Relaxed structures: Sr2MgPd3Ge4

In Sr2MgPd3Ge4, one Sr atom in 6 was replaced by Ba or La. All runs used one cell of 30 atoms, in which the atoms and the lattice relaxed.

Sr2MgPd3Ge4 (C222), relaxed in r2SCAN:
{"group": "C222", "cell": {"a": 6.206, "b": 6.211, "c": 10.606}, "sites": [["Ge", "2c", 0, 0.5, 0.5], ["Ge", "2d", 0, 0, 0.5], ["Ge", "4k", 0.25, 0.25, 0.1415], ["Mg", "2a", 0, 0, 0], ["Pd", "2b", 0, 0.5, 0], ["Pd", "4k", 0.25, 0.25, 0.3804], ["Sr", "4k", 0.25, 0.25, 0.7437]]}

Sr2MgPd3Ge4 (C222), relaxed in PBEsol:
{"group": "C222", "cell": {"a": 6.145, "b": 6.155, "c": 10.558}, "sites": [["Ge", "2c", 0, 0.5, 0.5], ["Ge", "2d", 0, 0, 0.5], ["Ge", "4k", 0.25, 0.25, 0.1425], ["Mg", "2a", 0, 0, 0], ["Pd", "2b", 0, 0.5, 0], ["Pd", "4k", 0.25, 0.25, 0.3792], ["Sr", "4k", 0.25, 0.25, 0.7436]]}

Sr2MgPd3Ge4 (started in C222), relaxed in HISS:
{"group": "P-4m2", "cell": {"a": 4.382, "c": 10.581}, "sites": [["Ge", "1c", 0.5, 0.5, 0.5], ["Ge", "1d", 0, 0, 0.5], ["Ge", "2g", 0, 0.5, 0.8578], ["Mg", "1a", 0, 0, 0], ["Pd", "1b", 0.5, 0.5, 0], ["Pd", "2g", 0, 0.5, 0.6176], ["Sr", "2g", 0, 0.5, 0.2553]]}

Sr2MgPd3Ge4 (C222), relaxed in HSE06:
{"group": "C222", "cell": {"a": 6.208, "b": 6.21, "c": 10.611}, "sites": [["Ge", "2c", 0, 0.5, 0.5], ["Ge", "2d", 0, 0, 0.5], ["Ge", "4k", 0.25, 0.25, 0.1422], ["Mg", "2a", 0, 0, 0], ["Pd", "2b", 0, 0.5, 0], ["Pd", "4k", 0.25, 0.25, 0.3814], ["Sr", "4k", 0.25, 0.25, 0.7446]]}

Ba substituting for Sr in Sr2MgPd3Ge4 (C222), 1 in 6, relaxed in r2SCAN:
30
Lattice="4.4136 -4.415 0 4.4145 8.8308 0 0 0 10.6059" pbc="T T T"
Ge 2.224 0.037 1.497
Ge 2.19 4.378 1.497
Ge 6.621 4.416 1.451
Sr 4.408 -2.204 2.722
Sr 4.419 2.204 2.722
Ba 4.414 6.623 2.708
Pd 6.621 4.416 4.042
Pd 2.225 0.02 4.056
Pd 6.603 -0.019 4.056
Ge 4.412 -4.389 5.32
Ge 2.231 -2.208 5.315
Ge 4.414 0 5.323
Ge 2.207 2.208 5.318
Ge 6.597 2.208 5.315
Ge 4.416 4.389 5.32
Pd 4.42 -2.198 6.585
Pd 4.408 2.199 6.585
Pd 4.414 6.623 6.556
Sr 2.201 -0.007 7.882
Sr 2.213 4.422 7.882
Sr 6.621 4.416 7.896
Ge 4.433 -2.201 9.103
Ge 4.395 2.201 9.103
Ge 4.414 6.623 9.115
Pd 2.24 -2.189 10.571
Mg 0.022 0.017 10.594
Mg 4.414 0 10.602
Pd 2.207 2.208 10.603
Pd 6.588 2.189 10.571
Mg 4.393 4.398 10.594

Ba substituting for Sr in Sr2MgPd3Ge4 (C222), 1 in 6, relaxed in PBEsol:
30
Lattice="4.3698 -4.371 0 4.3762 8.7484 0 0 0 10.5468" pbc="T T T"
Ge 2.202 0.032 1.503
Ge 6.542 -0.027 1.503
Ge 6.56 4.376 1.459
Sr 4.368 -2.181 2.71
Sr 4.376 2.186 2.71
Ba 4.375 6.562 2.693
Pd 2.201 0.017 4.02
Pd 6.543 -0.013 4.02
Pd 6.56 4.376 3.999
Ge 4.366 -4.355 5.286
Ge 2.2 -2.188 5.282
Ge 4.372 0.002 5.291
Ge 2.187 2.188 5.288
Ge 6.543 2.192 5.282
Ge 4.378 4.359 5.286
Pd 4.375 6.562 6.54
Pd 4.373 -2.18 6.554
Pd 4.37 2.184 6.554
Sr 2.181 -0.005 7.837
Sr 2.193 4.381 7.837
Sr 6.56 4.376 7.854
Ge 4.389 -2.177 9.04
Ge 4.355 2.181 9.04
Ge 4.375 6.562 9.058
Pd 2.216 -2.167 10.517
Mg 0.022 0.019 10.537
Mg 4.372 0.002 10.543
Pd 2.187 2.188 10.544
Pd 6.528 2.172 10.517
Mg 4.352 4.356 10.537

Ba substituting for Sr in Sr2MgPd3Ge4 (C222), 1 in 6, relaxed in HISS:
30
Lattice="4.4087 -4.4075 0 4.4017 8.808 0 0 0 10.5837" pbc="T T T"
Mg 4.406 -0.002 0.001
Pd 2.202 2.201 -0.001
Ge 6.607 4.402 1.444
Ge 2.219 0.039 1.506
Ge 2.185 4.364 1.506
Sr 4.4 -2.201 2.707
Sr 4.412 2.197 2.707
Ba 4.403 6.605 2.696
Pd 6.607 4.402 4.041
Pd 2.219 0.016 4.076
Pd 6.594 -0.021 4.076
Ge 4.398 -4.376 5.306
Ge 2.232 -2.212 5.301
Ge 4.406 -0.002 5.314
Ge 2.202 2.201 5.31
Ge 6.58 2.207 5.301
Ge 4.414 4.371 5.306
Pd 4.403 6.605 6.51
Pd 4.413 -2.195 6.557
Pd 4.399 2.191 6.557
Sr 2.196 -0.01 7.873
Sr 2.208 4.413 7.873
Sr 6.607 4.402 7.894
Ge 4.431 -2.198 9.081
Ge 4.382 2.194 9.081
Ge 4.403 6.605 9.083
Pd 2.238 -2.184 10.545
Pd 6.575 2.18 10.545
Mg 0.027 0.012 10.572
Mg 4.377 4.391 10.572

Ba substituting for Sr in Sr2MgPd3Ge4 (C222), 1 in 6, relaxed in HSE06:
30
Lattice="4.4149 -4.4155 0 4.4115 8.8277 0 0 0 10.6097" pbc="T T T"
Ge 2.223 0.036 1.508
Ge 2.19 4.377 1.508
Ge 6.619 4.413 1.455
Sr 4.408 -2.205 2.715
Sr 4.419 2.203 2.715
Ba 4.412 6.62 2.702
Pd 6.619 4.413 4.046
Pd 2.223 0.017 4.072
Pd 6.604 -0.019 4.072
Ge 4.408 -4.391 5.319
Ge 2.229 -2.212 5.313
Ge 4.414 -0.001 5.327
Ge 2.206 2.207 5.321
Ge 6.598 2.21 5.313
Ge 4.419 4.389 5.319
Pd 4.412 6.62 6.547
Pd 4.418 -2.201 6.577
Pd 4.409 2.199 6.577
Sr 2.201 -0.008 7.893
Sr 2.212 4.421 7.893
Sr 6.619 4.413 7.911
Ge 4.436 -2.201 9.1
Ge 4.392 2.199 9.1
Ge 4.412 6.62 9.112
Pd 2.242 -2.189 10.574
Mg 0.024 0.016 10.598
Mg 4.414 -0.001 10.608
Pd 2.206 2.207 10.608
Pd 6.586 2.186 10.574
Mg 4.388 4.397 10.598

La substituting for Sr in Sr2MgPd3Ge4 (C222), 1 in 6, relaxed in r2SCAN:
30
Lattice="4.3663 -4.382 0 4.3772 8.7747 0 0 0 10.6265" pbc="T T T"
Mg 4.37 0.004 0.009
Pd 2.187 2.195 0.005
Pd 6.569 2.207 0.014
Pd 6.548 6.575 0.014
Ge 2.159 -0.032 1.51
Ge 2.214 4.421 1.51
Ge 6.559 4.391 1.526
Sr 4.386 -2.185 2.72
Sr 4.354 2.193 2.72
La 4.375 6.582 2.74
Pd 2.182 -0.009 4.032
Pd 6.558 0.016 4.032
Pd 6.559 4.391 4.029
Ge 4.37 0.004 5.316
Ge 2.187 2.195 5.307
Ge 6.553 2.204 5.304
Ge 4.374 4.391 5.31
Ge 6.564 6.578 5.304
Ge 4.377 8.772 5.31
Pd 4.367 -2.195 6.59
Pd 4.373 2.203 6.59
Pd 4.375 6.582 6.576
Sr 2.185 0.004 7.902
Sr 2.188 4.385 7.902
Sr 6.559 4.391 7.895
Ge 4.358 -2.183 9.127
Ge 4.382 2.19 9.127
Ge 4.375 6.582 9.114
Mg 4.389 4.387 10.618
Mg 8.728 4.395 10.618

La substituting for Sr in Sr2MgPd3Ge4 (C222), 1 in 6, relaxed in PBEsol:
30
Lattice="4.3254 -4.3409 0 4.3376 8.6941 0 0 0 10.572" pbc="T T T"
Mg 4.329 0.004 0.011
Pd 2.167 2.175 0.006
Pd 6.511 2.188 0.015
Pd 6.485 6.515 0.015
Ge 2.137 -0.031 1.511
Ge 2.196 4.38 1.511
Ge 6.498 4.351 1.526
Sr 4.345 -2.165 2.706
Sr 4.314 2.173 2.706
La 4.336 6.522 2.735
Pd 2.163 -0.008 3.999
Pd 6.496 0.016 3.999
Pd 6.498 4.351 3.996
Ge 2.167 -2.176 5.275
Ge 0 -0.001 5.282
Ge 4.329 0.004 5.291
Ge 2.167 2.175 5.28
Ge 6.491 2.184 5.275
Ge 4.334 4.35 5.282
Pd 4.326 -2.175 6.57
Pd 4.333 2.183 6.57
Pd 4.336 6.522 6.55
Sr 2.165 0.004 7.861
Sr 2.169 4.345 7.861
Sr 6.498 4.351 7.854
Ge 4.317 -2.163 9.071
Ge 4.342 2.171 9.071
Ge 4.336 6.522 9.052
Mg 4.349 4.352 10.564
Mg 8.647 4.35 10.564

La substituting for Sr in Sr2MgPd3Ge4 (C222), 1 in 6, relaxed in HISS:
30
Lattice="4.3549 -4.3726 0 4.3616 8.7519 0 0 0 10.6079" pbc="T T T"
Mg 4.357 0.002 0.011
Pd 2.18 2.189 0.006
Pd 6.548 2.204 0.016
Pd 6.528 6.552 0.016
Ge 2.15 -0.046 1.515
Ge 2.209 4.423 1.515
Ge 6.538 4.378 1.541
Sr 4.377 -2.183 2.702
Sr 4.337 2.187 2.702
La 4.36 6.564 2.735
Pd 2.18 -0.008 4.043
Pd 6.534 0.012 4.043
Pd 6.538 4.378 4.046
Ge 2.181 -2.191 5.291
Ge 0.004 -0.003 5.299
Ge 4.357 0.002 5.309
Ge 2.18 2.189 5.295
Ge 6.533 2.195 5.291
Ge 4.356 4.38 5.299
Pd 4.36 6.564 6.538
Pd 4.354 -2.192 6.558
Pd 4.36 2.197 6.558
Sr 2.178 0.006 7.9
Sr 2.181 4.371 7.9
Sr 6.538 4.378 7.886
Ge 4.338 -2.179 9.107
Ge 4.377 2.184 9.107
Ge 4.36 6.564 9.082
Mg 4.379 4.381 10.598
Mg 8.697 4.376 10.598

La substituting for Sr in Sr2MgPd3Ge4 (C222), 1 in 6, relaxed in HSE06:
30
Lattice="4.3633 -4.3808 0 4.3729 8.7712 0 0 0 10.6353" pbc="T T T"
Mg 4.367 0.003 0.012
Pd 2.185 2.194 0.006
Pd 6.564 2.21 0.016
Pd 6.542 6.568 0.016
Ge 2.154 -0.044 1.52
Ge 2.215 4.431 1.52
Ge 6.553 4.389 1.541
Sr 4.386 -2.186 2.711
Sr 4.347 2.193 2.711
La 4.371 6.579 2.741
Pd 2.182 -0.009 4.043
Pd 6.551 0.016 4.043
Pd 6.553 4.389 4.042
Ge 0.002 -0.003 5.313
Ge 4.367 0.003 5.322
Ge 2.185 2.194 5.31
Ge 6.548 2.203 5.304
Ge 4.368 4.39 5.313
Ge 6.558 6.575 5.304
Pd 4.363 -2.196 6.587
Pd 4.37 2.203 6.587
Pd 4.371 6.579 6.567
Sr 2.183 0.006 7.919
Sr 2.187 4.381 7.919
Sr 6.553 4.389 7.908
Ge 4.348 -2.183 9.131
Ge 4.385 2.189 9.131
Ge 4.371 6.579 9.107
Mg 4.388 4.391 10.626
Mg 8.718 4.387 10.626
